Relaxed structures: Co2AgAl

In Co2AgAl, one Ag atom in 9 was replaced by Mg, Zn or Pb. All runs used one cell of 36 atoms, in which the atoms and the lattice relaxed.

Co2AgAl (P-6m2), spin-polarized, relaxed in PBEsol:
{"group": "P-6m2", "cell": {"a": 2.671, "c": 8.212}, "sites": [["Ag", "1c", "1/3", "2/3", 0], ["Al", "1b", 0, 0, 0.5], ["Co", "2i", "2/3", "1/3", 0.2719]]}

Mg substituting for Ag in Co2AgAl (P-6m2), 1 in 9, spin-polarized, relaxed in PBEsol:
{"group": "P-6m2", "cell": {"a": 8.005, "c": 8.196}, "sites": [["Ag", "1c", "1/3", "2/3", 0], ["Ag", "1e", "2/3", "1/3", 0], ["Ag", "6l", 0.3316, 0, 0], ["Al", "3k", 0.1106, 0.2212, 0.5], ["Al", "3k", 0.1111, 0.5555, 0.5], ["Al", "3k", 0.4454, 0.2227, 0.5], ["Co", "6n", 0.2213, 0.4427, 0.2715], ["Co", "6n", 0.2263, 0.1132, 0.2725], ["Co", "6n", 0.5556, 0.1112, 0.2718], ["Mg", "1a", 0, 0, 0]]}

Zn substituting for Ag in Co2AgAl (P-6m2), 1 in 9, spin-polarized, relaxed in PBEsol:
{"group": "P-6m2", "cell": {"a": 7.987, "c": 8.172}, "sites": [["Ag", "1c", "1/3", "2/3", 0], ["Ag", "1e", "2/3", "1/3", 0], ["Ag", "6l", 0.0001, 0.3304, 0], ["Al", "3k", 0.1109, 0.5555, 0.5], ["Al", "3k", 0.1109, 0.2219, 0.5], ["Al", "3k", 0.4439, 0.2219, 0.5], ["Co", "6n", 0.2192, 0.1096, 0.2692], ["Co", "6n", 0.2224, 0.4448, 0.272], ["Co", "6n", 0.5555, 0.1109, 0.2717], ["Zn", "1a", 0, 0, 0]]}

Pb substituting for Ag in Co2AgAl (P-6m2), 1 in 9, spin-polarized, relaxed in PBEsol:
{"group": "P-6m2", "cell": {"a": 8.085, "c": 8.206}, "sites": [["Ag", "1c", "1/3", "2/3", 0], ["Ag", "1e", "2/3", "1/3", 0], ["Ag", "6l", 0.0001, 0.3375, 0], ["Al", "3k", 0.1105, 0.5553, 0.5], ["Al", "3k", 0.1106, 0.2212, 0.5], ["Al", "3k", 0.4452, 0.2226, 0.5], ["Co", "6n", 0.2238, 0.4476, 0.2721], ["Co", "6n", 0.2296, 0.1148, 0.273], ["Co", "6n", 0.5563, 0.1126, 0.2724], ["Pb", "1a", 0, 0, 0]]}
